Relaxed structures: Ge2SeTe

The Se and Te atoms of Ge2SeTe were arranged in different patterns on the sites that they share. All patterns used one cell of 16 atoms with 8 of these sites, and the atoms and the lattice relaxed.

Ge2SeTe (R3m), R3m order with 40% unlike pairs, relaxed in r2SCAN+rVV10 (VASP):
{"group": "R3m", "cell": {"a": 3.943, "c": 23.86}, "sites": [["Ge", "3a", 0, 0, 0.0003], ["Ge", "3a", 0, 0, 0.8307], ["Se", "3a", 0, 0, 0.6136], ["Te", "3a", 0, 0, 0.4322]]}

Ge2SeTe (R3m), R3m order with 40% unlike pairs, relaxed in rev-vdW-DF2 (VASP):
{"group": "R3m", "cell": {"a": 3.987, "c": 23.394}, "sites": [["Ge", "3a", 0, 0, 0.0001], ["Ge", "3a", 0, 0, 0.8333], ["Se", "3a", 0, 0, 0.6112], ["Te", "3a", 0, 0, 0.4321]]}

Ge2SeTe (Pm), relaxed in rev-vdW-DF2 (VASP):
{"group": "Pm", "cell": {"a": 6.833, "b": 3.988, "c": 8.199, "beta": 105.31}, "sites": [["Ge", "1a", 0.8091, 0, 0.4906], ["Ge", "1a", 0.9986, 0, 0.0094], ["Ge", "1b", 0.3441, 0.5, 0.4834], ["Ge", "1b", 0.5099, 0.5, 0.0162], ["Se", "1a", 0.4319, 0, 0.3015], ["Se", "1a", 0.6182, 0, 0.849], ["Te", "1b", 0.1076, 0.5, 0.8118], ["Te", "1b", 0.9341, 0.5, 0.2982]]}

Ge2SeTe (R3m), R3m order with 55% unlike pairs, relaxed in r2SCAN+rVV10 (VASP):
{"group": "R3m", "cell": {"a": 7.838, "c": 24.37}, "sites": [["Ge", "3a", 0, 0, 0.3255], ["Ge", "3a", 0, 0, 0.5084], ["Ge", "9b", 0.0127, 0.5064, 0.3259], ["Ge", "9b", 0.1744, 0.3488, 0.837], ["Se", "3a", 0, 0, 0.1118], ["Se", "9b", 0.1671, 0.3342, 0.27], ["Te", "3a", 0, 0, 0.931], ["Te", "9b", 0.0031, 0.5016, 0.1105]]}

Ge2SeTe (R3m), R3m order with 55% unlike pairs, relaxed in rev-vdW-DF2 (VASP):
{"group": "R3m", "cell": {"a": 7.954, "c": 23.517}, "sites": [["Ge", "3a", 0, 0, 0.4897], ["Ge", "3a", 0, 0, 0.6733], ["Ge", "9b", 0.0148, 0.5074, 0.4949], ["Ge", "9b", 0.1744, 0.3488, 0.0056], ["Se", "3a", 0, 0, 0.8891], ["Se", "9b", 0.0005, 0.5003, 0.0657], ["Te", "3a", 0, 0, 0.0685], ["Te", "9b", 0.1687, 0.3375, 0.2246]]}

Ge2SeTe (Cm), relaxed in r2SCAN+rVV10 (VASP):
{"group": "Cm", "cell": {"a": 13.556, "b": 7.83, "c": 9.307, "beta": 118.97}, "sites": [["Ge", "2a", 0.1736, 0, 0.5253], ["Ge", "2a", 0.1805, 0.5, 0.5199], ["Ge", "2a", 0.4871, 0.5, 0.9772], ["Ge", "2a", 0.4911, 0, 0.9866], ["Ge", "4b", 0.2506, 0.2526, 0.9887], ["Ge", "4b", 0.4224, 0.2639, 0.5233], ["Se", "2a", 0.0665, 0, 0.6978], ["Se", "2a", 0.3829, 0.5, 0.1478], ["Se", "4b", 0.313, 0.249, 0.688], ["Te", "2a", 0.0676, 0.5, 0.7036], ["Te", "2a", 0.3956, 0, 0.1879], ["Te", "4b", 0.138, 0.2491, 0.1668]]}

Ge2SeTe (Cm), relaxed in rev-vdW-DF2 (VASP):
{"group": "Cm", "cell": {"a": 13.756, "b": 7.936, "c": 9.094, "beta": 120.02}, "sites": [["Ge", "2a", 0.1736, 0, 0.5214], ["Ge", "2a", 0.1796, 0.5, 0.5142], ["Ge", "2a", 0.4857, 0.5, 0.9731], ["Ge", "2a", 0.4898, 0, 0.9811], ["Ge", "4b", 0.2491, 0.2532, 0.9853], ["Ge", "4b", 0.42, 0.2639, 0.5175], ["Se", "2a", 0.0677, 0, 0.7001], ["Se", "2a", 0.3845, 0.5, 0.1526], ["Se", "4b", 0.3153, 0.2489, 0.695], ["Te", "2a", 0.0681, 0.5, 0.705], ["Te", "2a", 0.397, 0, 0.192], ["Te", "4b", 0.1392, 0.2491, 0.1724]]}
